Relaxed structures: Al2PAs

Biaxial strain was applied to Al2PAs in the (10-10) plane. Positive strain is tensile. Indices refer to the conventional cell of the ordered crystal (R3m). On the cubic axes of the simpler crystal in which P and As aren't told apart, (10-10) is of the type {211}. The atoms and the rest of the lattice relaxed, so that the only stress is the imposed one.

Al2PAs (started in R3m), relaxed in mBEEF (VASP):
{"group": "Cm", "cell": {"a": 6.817, "b": 3.936, "c": 6.818, "beta": 109.47}, "sites": [["Al", "2a", 0.1163, 0.5, 0.8736], ["Al", "2a", 0.1216, 0, 0.3882], ["As", "2a", 0.4941, 0.5, 0.0067], ["P", "2a", 0.494, 0, 0.5055]]}

Al2PAs (R3m), -0.8% biaxial strain in the (10-10) plane, relaxed in HSE06 (VASP):
4
Lattice="0.0008 -3.9084 -0.0022 0.0083 -1.9526 -3.4308 6.3803 1.9568 1.1321" pbc="T T T"
As 0.049 -1.999 -3.407
P 3.225 -2 -1.127
Al 5.582 -1.997 -1.124
Al 2.482 -0.046 0.026

Al2PAs (R3m), -0.8% biaxial strain in the (10-10) plane, relaxed in PBEsol (VASP):
4
Lattice="0.0009 -3.9098 -0.0022 0.009 -1.9533 -3.4339 6.3833 1.9573 1.132" pbc="T T T"
As 0.051 -2 -3.41
P 3.225 -2 -1.128
Al 5.584 -1.999 -1.125
Al 2.486 -0.046 0.025

Al2PAs (R3m), -0.8% biaxial strain in the (10-10) plane, relaxed in r2SCAN (VASP):
4
Lattice="0.0014 -3.9081 -0.002 0.009 -1.9523 -3.4317 6.3812 1.9557 1.1316" pbc="T T T"
As 0.05 -2 -3.408
P 3.226 -1.998 -1.127
Al 5.585 -1.999 -1.125
Al 2.481 -0.045 0.026

Al2PAs (R3m), -0.8% biaxial strain in the (10-10) plane, relaxed in mBEEF (VASP):
4
Lattice="0.004 -3.9038 -0.0013 0.0096 -1.9495 -3.4264 6.3711 1.949 1.1309" pbc="T T T"
As 0.05 -1.995 -3.402
P 3.223 -2 -1.125
Al 5.577 -1.999 -1.121
Al 2.478 -0.049 0.025

Al2PAs (R3m), -1.6% biaxial strain in the (10-10) plane, relaxed in HSE06 (VASP):
4
Lattice="0.0008 -3.8769 -0.0022 0.0158 -1.9369 -3.4495 6.3263 1.941 1.1245" pbc="T T T"
As 0.054 -1.983 -3.429
P 3.197 -1.984 -1.143
Al 5.543 -1.981 -1.138
Al 2.466 -0.046 0.023

Al2PAs (R3m), -1.6% biaxial strain in the (10-10) plane, relaxed in PBEsol (VASP):
4
Lattice="0.0009 -3.8783 -0.0022 0.0169 -1.9375 -3.4538 6.3291 1.9416 1.1241" pbc="T T T"
As 0.056 -1.984 -3.434
P 3.197 -1.984 -1.146
Al 5.545 -1.983 -1.14
Al 2.47 -0.045 0.023

Al2PAs (R3m), -1.6% biaxial strain in the (10-10) plane, relaxed in r2SCAN (VASP):
4
Lattice="0.0014 -3.8765 -0.002 0.0167 -1.9365 -3.45 6.3271 1.9399 1.1235" pbc="T T T"
As 0.054 -1.984 -3.43
P 3.199 -1.982 -1.143
Al 5.545 -1.983 -1.139
Al 2.465 -0.045 0.023

Al2PAs (R3m), -1.6% biaxial strain in the (10-10) plane, relaxed in mBEEF (VASP):
4
Lattice="0.004 -3.8723 -0.0013 0.0162 -1.9338 -3.4433 6.3175 1.9334 1.1244" pbc="T T T"
As 0.054 -1.978 -3.421
P 3.196 -1.985 -1.141
Al 5.537 -1.982 -1.132
Al 2.462 -0.05 0.022

Al2PAs (R3m), -2.4% biaxial strain in the (10-10) plane, relaxed in HSE06 (VASP):
4
Lattice="0.0008 -3.8454 -0.0022 0.0235 -1.9211 -3.4687 6.2722 1.9253 1.117" pbc="T T T"
As 0.058 -1.966 -3.453
P 3.169 -1.968 -1.16
Al 5.504 -1.964 -1.153
Al 2.45 -0.046 0.022

Al2PAs (R3m), -2.4% biaxial strain in the (10-10) plane, relaxed in PBEsol (VASP):
4
Lattice="0.0009 -3.8468 -0.0022 0.0249 -1.9218 -3.4744 6.2749 1.9258 1.1164" pbc="T T T"
As 0.06 -1.968 -3.458
P 3.169 -1.968 -1.164
Al 5.506 -1.967 -1.155
Al 2.454 -0.045 0.021

Al2PAs (R3m), -2.4% biaxial strain in the (10-10) plane, relaxed in r2SCAN (VASP):
4
Lattice="0.0013 -3.845 -0.002 0.0248 -1.9208 -3.4689 6.2729 1.9242 1.1152" pbc="T T T"
As 0.059 -1.968 -3.452
P 3.171 -1.966 -1.161
Al 5.506 -1.968 -1.153
Al 2.449 -0.044 0.02

Al2PAs (R3m), -2.4% biaxial strain in the (10-10) plane, relaxed in LDA (GPAW):
4
Lattice="0.0022 -3.8196 -0.0017 0.026 -1.9078 -3.4501 6.2311 1.9099 1.1074" pbc="T T T"
As 0.06 -1.954 -3.434
P 3.148 -1.955 -1.156
Al 5.471 -1.954 -1.148
Al 2.435 -0.046 0.021

Al2PAs (R3m), -2.4% biaxial strain in the (10-10) plane, relaxed in mBEEF (VASP):
4
Lattice="0.0039 -3.8408 -0.0012 0.0239 -1.918 -3.4616 6.2635 1.9176 1.1165" pbc="T T T"
As 0.058 -1.963 -3.444
P 3.168 -1.968 -1.156
Al 5.498 -1.967 -1.148
Al 2.446 -0.048 0.022

Al2PAs (R3m), -2.4% biaxial strain in the (10-10) plane, other dimensions held, relaxed in PBEsol (VASP):
4
Lattice="0.0009 -3.8468 -0.0019 0.0009 -1.9216 -3.4144 6.283 1.9257 1.1405" pbc="T T T"
As 0.042 -1.968 -3.398
P 3.164 -1.968 -1.119
Al 5.493 -1.967 -1.101
Al 2.45 -0.045 0.037

Al2PAs (R3m), -2.4% biaxial strain in the (10-10) plane, other dimensions held, relaxed in r2SCAN (VASP):
{"group": "Cm", "cell": {"a": 6.824, "b": 3.845, "c": 6.681, "beta": 109.91}, "sites": [["Al", "2a", 0.1421, 0.5, 0.8745], ["Al", "2a", 0.1471, 0, 0.3893], ["As", "2a", 0.0166, 0, 0.0062], ["P", "2a", 0.0163, 0.5, 0.5039]]}

Al2PAs (R3m), -2.4% biaxial strain in the (10-10) plane, other dimensions held, relaxed in mBEEF (VASP):
4
Lattice="0.0039 -3.8408 -0.0027 0.0039 -1.9193 -3.4089 6.2702 1.918 1.1361" pbc="T T T"
As 0.043 -1.963 -3.388
P 3.164 -1.968 -1.12
Al 5.488 -1.966 -1.1
Al 2.443 -0.05 0.031
